Relaxed structures: RbNa2ReO4

In RbNa2ReO4, every Re atom was replaced by Mn or Tc. Each began in the structure of RbNa2ReO4, and the atoms and the lattice relaxed within its symmetry.

RbNa2ReO4 (I-4), relaxed in HSE06 (VASP):
{"group": "I-4", "cell": {"a": 5.755, "c": 8.228}, "sites": [["Na", "2b", 0, 0, 0.5], ["Na", "2d", 0, 0.5, 0.75], ["O", "8g", 0.1741, 0.7501, 0.3093], ["Rb", "2a", 0, 0, 0], ["Re", "2c", 0, 0.5, 0.25]]}

RbNa2ReO4 (I-4), relaxed in PBEsol (VASP):
{"group": "I-4", "cell": {"a": 5.772, "c": 8.005}, "sites": [["Na", "2b", 0, 0, 0.5], ["Na", "2d", 0, 0.5, 0.75], ["O", "8g", 0.1776, 0.7511, 0.3064], ["Rb", "2a", 0, 0, 0], ["Re", "2c", 0, 0.5, 0.25]]}

RbNa2MnO4 (I-4), spin-polarized, relaxed in PBEsol (VASP):
{"group": "I-4", "cell": {"a": 5.1, "c": 10.366}, "sites": [["Mn", "2c", 0, 0.5, 0.25], ["Na", "2b", 0, 0, 0.5], ["Na", "2d", 0, 0.5, 0.75], ["O", "8g", 0.154, 0.7276, 0.3429], ["Rb", "2a", 0, 0, 0]]}

RbNa2MnO4 (I-4), spin-polarized, relaxed in r2SCAN (VASP):
{"group": "I-4", "cell": {"a": 5.091, "c": 10.398}, "sites": [["Mn", "2c", 0, 0.5, 0.25], ["Na", "2b", 0, 0, 0.5], ["Na", "2d", 0, 0.5, 0.75], ["O", "8g", 0.1511, 0.7306, 0.3426], ["Rb", "2a", 0, 0, 0]]}

RbNa2TcO4 (I-4), relaxed in PBEsol (VASP):
{"group": "I-4", "cell": {"a": 5.628, "c": 8.464}, "sites": [["Na", "2b", 0, 0, 0.5], ["Na", "2d", 0, 0.5, 0.75], ["O", "8g", 0.1748, 0.7487, 0.318], ["Rb", "2a", 0, 0, 0], ["Tc", "2c", 0, 0.5, 0.25]]}

RbNa2TcO4 (I-4), relaxed in r2SCAN (VASP):
{"group": "I-4", "cell": {"a": 5.619, "c": 8.496}, "sites": [["Na", "2b", 0, 0, 0.5], ["Na", "2d", 0, 0.5, 0.75], ["O", "8g", 0.1733, 0.7513, 0.3183], ["Rb", "2a", 0, 0, 0], ["Tc", "2c", 0, 0.5, 0.25]]}

RbNa2MnO4 (I-4), held on the lattice of RbNa2ReO4, spin-polarized, relaxed in HSE06 (VASP):
{"group": "I-4", "cell": {"a": 5.754, "c": 8.233}, "sites": [["Mn", "2c", 0, 0.5, 0.25], ["Na", "2b", 0, 0, 0.5], ["Na", "2d", 0, 0.5, 0.75], ["O", "8g", 0.1389, 0.7058, 0.3588], ["Rb", "2a", 0, 0, 0]]}

RbNa2MnO4 (I-4), held on the lattice of RbNa2ReO4, spin-polarized, relaxed in PBEsol (VASP):
{"group": "I-4", "cell": {"a": 5.773, "c": 7.998}, "sites": [["Mn", "2c", 0, 0.5, 0.25], ["Na", "2b", 0, 0, 0.5], ["Na", "2d", 0, 0.5, 0.75], ["O", "8g", 0.1422, 0.7055, 0.3615], ["Rb", "2a", 0, 0, 0]]}

RbNa2MnO4 (I-4), held on the lattice of RbNa2ReO4, spin-polarized, relaxed in r2SCAN (VASP):
{"group": "I-4", "cell": {"a": 5.75, "c": 8.058}, "sites": [["Mn", "2c", 0, 0.5, 0.25], ["Na", "2b", 0, 0, 0.5], ["Na", "2d", 0, 0.5, 0.75], ["O", "8g", 0.14, 0.7088, 0.3604], ["Rb", "2a", 0, 0, 0]]}
